Tetragonal LuSi2NbO8 from first principles

LuSi2NbO8 was derived from ScSi2NbO8 (I-4; itself made from ZrGeO4 by substitution) by replacing Sc by Lu.

The geometry is from r2SCAN (our DFT code, 500 eV cutoff) under symmetry constraints. Single-point runs followed with the hybrid HSE06 (VASP). Values from PBEsol (our DFT code) follow a separate relaxation.

Computing times, on virtual CPUs of a shared AMD EPYC server
Method | k-points | One run
r2SCAN (our DFT code) | 6×6×6 | 71 s on 1 CPU
PBEsol (our DFT code) | 6×6×6 | 40 s on 1 CPU
r2SCAN+rVV10 (our DFT code) | 6×6×6 | 41 s on 1 CPU
SCAN+rVV10 (VASP) | 6×6×6 | not given
HSE06 (VASP) | 3×3×3 | not given
DSH+SOC (our DFT code) | 3×3×3 | 3.8 min on 2 CPUs
One run is the wall time to compute the 12-atom cell from scratch, at fixed geometry with those k-points, plus any analysis of its bands, orbitals and charges, which differs between methods. One run of DSH+SOC (our DFT code) leaves out the run for its permittivity.

For the thermal conductivity, force constants were fitted to randomly displaced supercells, with k-meshes of their own, for the phonons' Boltzmann equation with three-phonon, four-phonon and isotope scattering. The crystal is perfect, ordered and at its 0 K volume, and conduction and scattering by electrons are left out. With r2SCAN or PBEsol, half of about 90 measured crystals came within a fifth and nine in ten within a factor of 2, not counting the softest and most anharmonic, for which no value is given. A learned potential lacks long-range dipole forces, and is typically 10 to 25% from DFT.

{"space_group": "I-4 (No. 82)", "abc_angstrom": [4.713, 4.713, 10.577], "angles": [90, 90, 90], "sites": [["O", "8g", 0.1472, 0.2435, 0.3328], ["O", "8g", 0.2645, 0.1703, 0.0695], ["Si", "2c", 0, 0.5, 0.25], ["Si", "2a", 0, 0, 0], ["Lu", "2d", 0.5, 0, 0.25], ["Nb", "2b", 0, 0, 0.5]]}

At 0 K, r2SCAN finds no imaginary vibration at the zone centre.

Method | Band gap (eV) | Formation energy (eV/atom) | Volume per atom (Å³) | Mean lattice thermal conductivity at 300 K (W/(m K))
r2SCAN | 3.11 | −3.108 | 9.79 | 10.8
HSE06 | 4.27 | n/a | n/a | n/a
PBEsol | 2.78 | −2.936 | 9.73 | 9.7

In r2SCAN the gap is nearly direct; the valence edge is mainly O p; the conduction edge is mainly Nb d.